Sn2GePb (I212121)

Sn2GePb was modelled from Sn2GeSi (I212121; itself made from Si by substitution) by replacing Si by Pb.

We optimised the atoms and lattice with plane-wave PBEsol in GPAW, keeping the symmetry. For comparison we relaxed it with the machine-learned potential PET-OMat-S.

Computing times, on virtual CPUs of a shared server
Method | k-points | One run
PBEsol (GPAW) | 8×8×8 | 5.2 min on 8 CPUs
PET-OMat-S | n/a | under 1 s on 1 CPU
One run is the wall time to compute the 8-atom cell from scratch, at fixed geometry with those k-points, plus any analysis of its bands, orbitals and charges, which differs between methods.

The density of states is a broadened average over interpolated bands, and can be 20% or more from the value at the Fermi level itself.

data_Sn2GePb
_symmetry_space_group_name_H-M 'I212121'
_symmetry_Int_Tables_number 24
_cell_length_a 6.407
_cell_length_b 6.408
_cell_length_c 12.86
_cell_angle_alpha 90
_cell_angle_beta 90
_cell_angle_gamma 90
loop_
_atom_site_label
_atom_site_fract_x
_atom_site_fract_y
_atom_site_fract_z
Pb1 0 0.25 0.1322
Ge1 0.7415 0 0.25
Sn1 0 0.25 0.6337
Sn2 0.25 0.9898 0

Property | PBEsol | PET-OMat-S
Formation energy (eV/atom) | 0.135 | 0.132
Volume per atom (Å³) | 33.00 | 35.06
Bulk modulus (GPa) | n/a | 35
Density of states at E_F (states/eV per atom) | 0.14 | n/a

It has no band gap in PBEsol.

At 0 K, PET-OMat-S finds no imaginary vibration in a supercell of 64 atoms. In PBEsol it is unstable against its elements.